Crystal record: Nb4TaMo3 (P4/mmm)

This crystal was modelled from Nb4WMo3 (P4/mmm) by replacing W by Ta.

How was it computed?
The geometry is from r2SCAN (500 eV cutoff) under symmetry constraints. Values from PBEsol follow a separate relaxation.

Computing times, on virtual CPUs of a shared AMD EPYC server
Method | k-points | One run
r2SCAN | 11×11×3 | 34 s on 1 CPU
PBEsol | 11×11×3 | 27 s on 1 CPU
r2SCAN+SOC | 11×11×3 | 80 s on 1 CPU
HSE06 | 9×9×3 | 35 s on 6 CPUs
HISS | 9×9×3 | 35 s on 6 CPUs
One run is the wall time to compute the 8-atom cell from scratch, at fixed geometry with those k-points, plus any analysis of its bands, orbitals and charges, which differs between methods.

The resistivity is only the part that phonons cause in a perfect, ordered crystal, by the Boltzmann equation with harmonic phonons and no thermal expansion. In tests, half of 74 compounds measured 1.1 to 2 times r2SCAN's value, or 1.2 to 2.1 times PBEsol's, in part from their defects. A quarter measured more, carbides often several times as much, and a few about a third less than was computed. Spin-orbit coupling is left out, and can matter with Ta: in tests with Ta, W, Re, Ir and Pt, leaving it out put the resistivity 4 to 36% low. The mean over directions is the inverse of the mean conductivity, and is near a polycrystal's value.

Where are the atoms?
{"space_group": "P4/mmm (No. 123)", "abc_angstrom": [3.232, 3.232, 13.022], "angles": [90, 90, 90], "sites": [["Nb", "2g", 0, 0, 0.1326], ["Nb", "2g", 0, 0, 0.3774], ["Mo", "1d", 0.5, 0.5, 0.5], ["Mo", "2h", 0.5, 0.5, 0.252], ["Ta", "1c", 0.5, 0.5, 0]]}

What does the calculation predict?
Property | r2SCAN | PBEsol
Formation energy (eV/atom) | −0.106 | −0.103
Volume per atom (Å³) | 17.00 | 16.60
Resistivity from phonons at 300 K (mean over directions), in μΩ cm | 9.6 | 7.4
Bulk modulus (GPa) | n/a | 222

It has no band gap in r2SCAN, and the states at the Fermi level are mainly Nb d and Mo d. It has none in HSE06 or HISS either. The machine-learned potential PET-MAD-S 1.6 disagrees on the bulk modulus, giving 143 GPa.

What is known of its stability?
At 0 K, r2SCAN finds no imaginary vibration in a supercell of 256 atoms.